Relaxed structures: SrGa2S4

In SrGa2S4, one Sr atom in 4 was replaced by Na, K or La. All runs used one cell of 28 atoms, in which the atoms and the lattice relaxed.

SrGa2S4 (Cccm), relaxed in r2SCAN:
{"group": "Cccm", "cell": {"a": 6.023, "b": 10.509, "c": 10.562}, "sites": [["Ga", "8l", 0.0012, 0.2629, 0], ["S", "8k", 0.25, 0.25, 0.1636], ["S", "8l", 0.2319, 0.0867, 0.5], ["Sr", "4a", 0, 0, 0.25]]}

SrGa2S4 (Cccm), relaxed in PBEsol:
{"group": "Cccm", "cell": {"a": 5.988, "b": 10.333, "c": 10.407}, "sites": [["Ga", "8l", 0.0014, 0.2638, 0.5], ["S", "8k", 0.25, 0.25, 0.333], ["S", "8l", 0.2303, 0.0833, 0], ["Sr", "4a", 0, 0, 0.25]]}

SrGa2S4 (Cccm), relaxed in r2SCAN+D3(BJ):
{"group": "Cccm", "cell": {"a": 5.997, "b": 10.405, "c": 10.465}, "sites": [["Ga", "8l", 0.0013, 0.2629, 0], ["S", "8k", 0.25, 0.25, 0.1651], ["S", "8l", 0.2327, 0.0851, 0.5], ["Sr", "4a", 0, 0, 0.25]]}

Na substituting for Sr in SrGa2S4 (Cccm), 1 in 4, relaxed in r2SCAN:
{"group": "I222", "cell": {"a": 6.048, "b": 10.466, "c": 20.987}, "sites": [["Ga", "8k", 0.0004, 0.264, 0.8753], ["Ga", "8k", 0.0012, 0.2606, 0.3764], ["Na", "2c", 0, 0, 0.5], ["S", "8k", 0.2318, 0.0865, 0.6248], ["S", "8k", 0.2334, 0.0872, 0.1253], ["S", "8k", 0.2477, 0.249, 0.957], ["S", "8k", 0.2492, 0.25, 0.2934], ["Sr", "2a", 0, 0, 0], ["Sr", "4i", 0, 0, 0.2503]]}

Na substituting for Sr in SrGa2S4 (Cccm), 1 in 4, relaxed in PBEsol:
{"group": "I222", "cell": {"a": 6.013, "b": 10.285, "c": 20.673}, "sites": [["Ga", "8k", 0.0003, 0.265, 0.8752], ["Ga", "8k", 0.0018, 0.2619, 0.3763], ["Na", "2c", 0, 0, 0.5], ["S", "8k", 0.2296, 0.0831, 0.6247], ["S", "8k", 0.2319, 0.0838, 0.1254], ["S", "8k", 0.2472, 0.2492, 0.9585], ["S", "8k", 0.2493, 0.2502, 0.2916], ["Sr", "2a", 0, 0, 0], ["Sr", "4i", 0, 0, 0.2504]]}

Na substituting for Sr in SrGa2S4 (Cccm), 1 in 4, relaxed in r2SCAN+D3(BJ):
{"group": "I222", "cell": {"a": 6.023, "b": 10.341, "c": 20.759}, "sites": [["Ga", "8k", 0.0007, 0.2646, 0.8756], ["Ga", "8k", 0.0012, 0.2602, 0.3768], ["Na", "2c", 0, 0, 0.5], ["S", "8k", 0.2325, 0.0841, 0.6243], ["S", "8k", 0.2342, 0.0858, 0.1251], ["S", "8k", 0.248, 0.2502, 0.9582], ["S", "8k", 0.249, 0.25, 0.2928], ["Sr", "2a", 0, 0, 0], ["Sr", "4i", 0, 0, 0.2503]]}

Na substituting for Sr in SrGa2S4 (Cccm), 1 in 4, relaxed in HSE06:
{"group": "I222", "cell": {"a": 6.064, "b": 10.454, "c": 21.125}, "sites": [["Ga", "8k", 0.0013, 0.2646, 0.8752], ["Ga", "8k", 0.0024, 0.2619, 0.3763], ["Na", "2c", 0, 0, 0.5], ["S", "8k", 0.2298, 0.0873, 0.6255], ["S", "8k", 0.2316, 0.0874, 0.1252], ["S", "8k", 0.2472, 0.2485, 0.9564], ["S", "8k", 0.2492, 0.25, 0.2939], ["Sr", "2a", 0, 0, 0], ["Sr", "4i", 0, 0, 0.2503]]}

K substituting for Sr in SrGa2S4 (Cccm), 1 in 4, relaxed in r2SCAN:
{"group": "I222", "cell": {"a": 6.049, "b": 10.585, "c": 21.251}, "sites": [["Ga", "8k", 0.0007, 0.2631, 0.3746], ["Ga", "8k", 0.0009, 0.2599, 0.8733], ["K", "2c", 0, 0, 0.5], ["S", "8k", 0.2335, 0.086, 0.1259], ["S", "8k", 0.2341, 0.0913, 0.6287], ["S", "8k", 0.2466, 0.2433, 0.9542], ["S", "8k", 0.248, 0.2513, 0.2927], ["Sr", "2a", 0, 0, 0], ["Sr", "4i", 0, 0, 0.2499]]}

K substituting for Sr in SrGa2S4 (Cccm), 1 in 4, relaxed in PBEsol:
{"group": "I222", "cell": {"a": 6.017, "b": 10.404, "c": 20.936}, "sites": [["Ga", "8k", 0.0009, 0.2606, 0.8731], ["Ga", "8k", 0.0011, 0.2641, 0.3745], ["K", "2c", 0, 0, 0.5], ["S", "8k", 0.2322, 0.0825, 0.1259], ["S", "8k", 0.2325, 0.088, 0.6287], ["S", "8k", 0.2461, 0.2435, 0.9557], ["S", "8k", 0.2479, 0.2515, 0.2909], ["Sr", "2a", 0, 0, 0], ["Sr", "4i", 0, 0, 0.2498]]}

K substituting for Sr in SrGa2S4 (Cccm), 1 in 4, relaxed in r2SCAN+D3(BJ):
{"group": "I222", "cell": {"a": 6.025, "b": 10.464, "c": 21.025}, "sites": [["Ga", "8k", 0.0005, 0.2624, 0.375], ["Ga", "8k", 0.0012, 0.2605, 0.8736], ["K", "2c", 0, 0, 0.5], ["S", "8k", 0.2343, 0.0848, 0.1257], ["S", "8k", 0.2352, 0.0888, 0.6283], ["S", "8k", 0.2468, 0.2442, 0.9554], ["S", "8k", 0.2477, 0.2511, 0.2922], ["Sr", "2a", 0, 0, 0], ["Sr", "4i", 0, 0, 0.2498]]}

K substituting for Sr in SrGa2S4 (Cccm), 1 in 4, relaxed in HSE06:
{"group": "I222", "cell": {"a": 6.065, "b": 10.581, "c": 21.442}, "sites": [["Ga", "8k", 0.0014, 0.2602, 0.8728], ["Ga", "8k", 0.0023, 0.2648, 0.3741], ["K", "2c", 0, 0, 0.5], ["S", "8k", 0.2315, 0.0926, 0.6295], ["S", "8k", 0.2319, 0.086, 0.1261], ["S", "8k", 0.2458, 0.242, 0.9531], ["S", "8k", 0.2484, 0.2513, 0.2929], ["Sr", "2a", 0, 0, 0], ["Sr", "4i", 0, 0, 0.2498]]}

La substituting for Sr in SrGa2S4 (Cccm), 1 in 4, relaxed in r2SCAN:
{"group": "I222", "cell": {"a": 6.04, "b": 10.443, "c": 20.98}, "sites": [["Ga", "8k", 0.0007, 0.2645, 0.3749], ["Ga", "8k", 0.002, 0.2653, 0.8756], ["La", "2c", 0, 0, 0.5], ["S", "8k", 0.2286, 0.084, 0.622], ["S", "8k", 0.2288, 0.0859, 0.1247], ["S", "8k", 0.2463, 0.2449, 0.4582], ["S", "8k", 0.2499, 0.2501, 0.7927], ["Sr", "2a", 0, 0, 0], ["Sr", "4i", 0, 0, 0.2504]]}

La substituting for Sr in SrGa2S4 (Cccm), 1 in 4, relaxed in PBEsol:
{"group": "I222", "cell": {"a": 6.009, "b": 10.26, "c": 20.666}, "sites": [["Ga", "8k", 0.0008, 0.2656, 0.375], ["Ga", "8k", 0.0025, 0.2665, 0.8757], ["La", "2c", 0, 0, 0.5], ["S", "8k", 0.2269, 0.0823, 0.1247], ["S", "8k", 0.2271, 0.0802, 0.6219], ["S", "8k", 0.2461, 0.2447, 0.4601], ["S", "8k", 0.2497, 0.2499, 0.2911], ["Sr", "2a", 0, 0, 0], ["Sr", "4i", 0, 0, 0.2505]]}

La substituting for Sr in SrGa2S4 (Cccm), 1 in 4, relaxed in r2SCAN+D3(BJ):
{"group": "I222", "cell": {"a": 6.015, "b": 10.345, "c": 20.802}, "sites": [["Ga", "8k", 0.0011, 0.265, 0.3748], ["Ga", "8k", 0.0018, 0.2649, 0.8755], ["La", "2c", 0, 0, 0.5], ["S", "8k", 0.2293, 0.0829, 0.6222], ["S", "8k", 0.2299, 0.0839, 0.1248], ["S", "8k", 0.2466, 0.2455, 0.4588], ["S", "8k", 0.2497, 0.2499, 0.7919], ["Sr", "2a", 0, 0, 0], ["Sr", "4i", 0, 0, 0.2505]]}

La substituting for Sr in SrGa2S4 (Cccm), 1 in 4, relaxed in HSE06:
{"group": "I222", "cell": {"a": 6.034, "b": 10.471, "c": 21.042}, "sites": [["Ga", "8k", 0.0005, 0.2651, 0.375], ["Ga", "8k", 0.0026, 0.2666, 0.876], ["La", "2c", 0, 0, 0.5], ["S", "8k", 0.2259, 0.0869, 0.1248], ["S", "8k", 0.2268, 0.0848, 0.6218], ["S", "8k", 0.2456, 0.2445, 0.458], ["S", "8k", 0.2494, 0.2502, 0.7931], ["Sr", "2a", 0, 0, 0], ["Sr", "4i", 0, 0, 0.2505]]}
